Crystal record: IrRhZnSn (F-43m)

This crystal was built from IrRhZnGa (F-43m) by replacing Ga by Sn.

r2SCAN: meta-GGA DFT (our DFT code), gave the structure
HSE06: hybrid DFT (our DFT code), relaxed for itself

Computing times, on virtual CPUs of a shared Intel Xeon server
Method | k-points | One run
r2SCAN (our DFT code) | 11×11×11 | 48 s on 1 CPU
r2SCAN-L (VASP) | 11×11×11 | not given
r2SCAN+rVV10+SOC (our DFT code) | 11×11×11 | 95 s on 1 CPU
HSE06 (our DFT code) | 9×9×9 | 64 s on 4 CPUs
One run is the wall time to compute the 4-atom cell from scratch, at fixed geometry with those k-points, plus any analysis of its bands, orbitals and charges, which differs between methods.

The plasma energy is the unscreened one, from the bands' slopes on the Fermi surface, which was sampled on a fine grid of its own, and not on the k-mesh. It is not the plasmon's energy, which is shifted by transitions between bands. Among metals that have been measured, Drude fits to optical data mostly come within 10% of such values for simple and noble metals. They are up to about 40% lower for transition metals and their compounds, and lower still for strongly correlated ones. Spin-orbit coupling can matter with Ir: in tests on metals with 5d elements, it lowered the plasma energy by 5% typically and 17% at most. The product ρλ of resistivity and mean free path follows from the Fermi surface alone, which was sampled on a fine grid of its own, and not on the k-mesh. It assumes one mean free path λ for all electrons, and gives neither ρ nor λ by itself. The smaller it is, the less resistivity a thin film's or wire's surfaces add. As a guide to real films it is rough: among metals that have been measured, fits to resistivity against thickness match it for some, and are larger for most, at times tenfold. Spin-orbit coupling can matter with Ir: in tests on W and Pt, it raised ρλ by 10 to 25%. HSE06 tends to make a metal's bands too wide and its moments too large, so a GGA is often nearer to measurement.

data_IrRhZnSn
_symmetry_space_group_name_H-M 'F-43m'
_symmetry_Int_Tables_number 216
_cell_length_a 6.229
_cell_length_b 6.229
_cell_length_c 6.229
_cell_angle_alpha 90
_cell_angle_beta 90
_cell_angle_gamma 90
loop_
_atom_site_label
_atom_site_fract_x
_atom_site_fract_y
_atom_site_fract_z
Zn1 0.25 0.25 0.25
Sn1 0.25 0.25 0.75
Rh1 0 0 0
Ir1 0 0 0.5

Property | Method and value
Formation energy (eV/atom) | r2SCAN gives −0.347, HSE06 gives −0.502
Volume per atom (Å³) | r2SCAN gives 15.11, HSE06 gives 15.03
Drude plasma energy (mean over directions), in eV | r2SCAN gives 4.97
Resistivity times mean free path, ρλ (mean over directions), in 10⁻¹⁶ Ω m² | r2SCAN gives 14.6

It has no band gap in r2SCAN, and the states at the Fermi level are mainly Rh d and Ir d. It has none in HSE06 either.

At 0 K, HSE06 finds no imaginary vibration at the zone centre.